Trigonal Ag9Al5Si from first principles

This crystal was modelled from Ag3Al2 (P-3m1) by replacing 16.7% of the Al by Ga in an ordered pattern, then replacing Ga by Si.

How was it computed?
r2SCAN: meta-GGA DFT (our DFT code), gave the structure
PBEsol: plane-wave DFT (our DFT code), relaxed for itself
PET-OMAD-S: machine-learned potential, relaxed for itself

Computing times, on virtual CPUs of a shared AMD EPYC server
Method | k-points | One run
r2SCAN (our DFT code) | 5×5×5 | 1.8 min on 1 CPU
r2SCAN (GPAW) | 5×5×5 | not given
PBEsol (our DFT code) | 5×5×5 | 58 s on 1 CPU
r2SCAN+rVV10 (our DFT code) | 5×5×5 | 68 s on 1 CPU
HSE06 (our DFT code) | 5×5×5 | 84 s on 8 CPUs
PET-OMAD-S | n/a | under 1 s on 1 CPU
One run is the wall time to compute the 15-atom cell from scratch, at fixed geometry with those k-points, plus any analysis of its bands, orbitals and charges, which differs between methods.

A machine-learned potential finds that this structure, once disturbed, distorts and gains at least 5 meV per atom. The density of states is a broadened average over interpolated bands, and can be 20% or more from the value at the Fermi level itself.

Where are the atoms?
The crystal is trigonal, R3 (No. 146, hexagonal axes), with a = 7.577 Å, c = 16.106 Å. Its sites are Si 3a (0, 0, 0.2845); Al 3a (0, 0, 0.6167), 3a (0, 0, 0.9528), 9b (0.3330, 0.0062, 0.0519); Ag 9b (0.3267, 0.3274, 0.3276), 3a (0, 0, 0.1235), 3a (0, 0, 0.4518), 3a (0, 0, 0.7873), 9b (0.0003, 0.3391, 0.2149).

What is known of its stability?
At 0 K, PET-OMAD-S finds it unstable, with imaginary vibration at the zone centre (down to 35i cm⁻¹). In r2SCAN it is unstable against its elements.

What does the calculation predict?
Formation energy (eV/atom): r2SCAN gives 0.052, PBEsol gives 0.002, PET-OMAD-S gives 0.028
Volume per atom (Å³): r2SCAN gives 17.80, PBEsol gives 17.40, PET-OMAD-S gives 17.45
Density of states within 0.4 eV of E_F (states/eV per atom): r2SCAN gives 0.21, PBEsol gives 0.22

It has no band gap in r2SCAN. It has none in HSE06 either.